Relaxed structures: Si

Films of Si with (001) faces were cut to different thicknesses. Hydrogen caps every broken bond. The in-plane lattice was held at the bulk's, and all atoms relaxed.

The (001) surface of Si (Fd-3m), 4.1 Å film, hydrogen-capped, relaxed in PBEsol (Quantum ESPRESSO):
7
Lattice="3.8405 0 0 0 3.8405 0 0 0 17.4135" pbc="T T F"
H 1.154 1.92 6.444
H 2.686 1.92 6.444
Si 0 1.92 7.375
Si 0 0 8.707
Si 1.92 0 10.039
H 1.92 1.154 10.969
H 1.92 2.686 10.969

The (001) surface of Si (Fd-3m), 9.5 Å film, hydrogen-capped, relaxed in PBEsol (Quantum ESPRESSO):
11
Lattice="3.8405 0 0 0 3.8405 0 0 0 22.8457" pbc="T T F"
H 1.156 1.92 6.448
H 2.685 1.92 6.448
Si 0 1.92 7.379
Si 0 0 8.713
Si 1.92 0 10.069
Si 1.92 1.92 11.423
Si 0 1.92 12.777
Si 0 0 14.133
Si 1.92 0 15.467
H 1.92 1.156 16.398
H 1.92 2.685 16.398

The (001) surface of Si (Fd-3m), 14.9 Å film, hydrogen-capped, relaxed in PBEsol (Quantum ESPRESSO):
15
Lattice="3.8405 0 0 0 3.8405 0 0 0 28.2779" pbc="T T F"
H 1.156 1.92 6.45
H 2.685 1.92 6.45
Si 0 1.92 7.381
Si 0 0 8.715
Si 1.92 0 10.071
Si 1.92 1.92 11.426
Si 0 1.92 12.782
Si 0 0 14.139
Si 1.92 0 15.496
Si 1.92 1.92 16.852
Si 0 1.92 18.207
Si 0 0 19.563
Si 1.92 0 20.897
H 1.92 1.156 21.828
H 1.92 2.685 21.828

The (001) surface of Si (Fd-3m), 20.4 Å film, hydrogen-capped, relaxed in PBEsol (Quantum ESPRESSO):
19
Lattice="3.8405 0 0 0 3.8405 0 0 0 33.7101" pbc="T T F"
H 1.156 1.92 6.451
H 2.685 1.92 6.451
Si 0 1.92 7.382
Si 0 0 8.717
Si 1.92 0 10.073
Si 1.92 1.92 11.428
Si 0 1.92 12.784
Si 0 0 14.141
Si 1.92 0 15.498
Si 1.92 1.92 16.855
Si 0 1.92 18.212
Si 0 0 19.569
Si 1.92 0 20.926
Si 1.92 1.92 22.282
Si 0 1.92 23.637
Si 0 0 24.994
Si 1.92 0 26.328
H 1.92 1.156 27.259
H 1.92 2.685 27.259
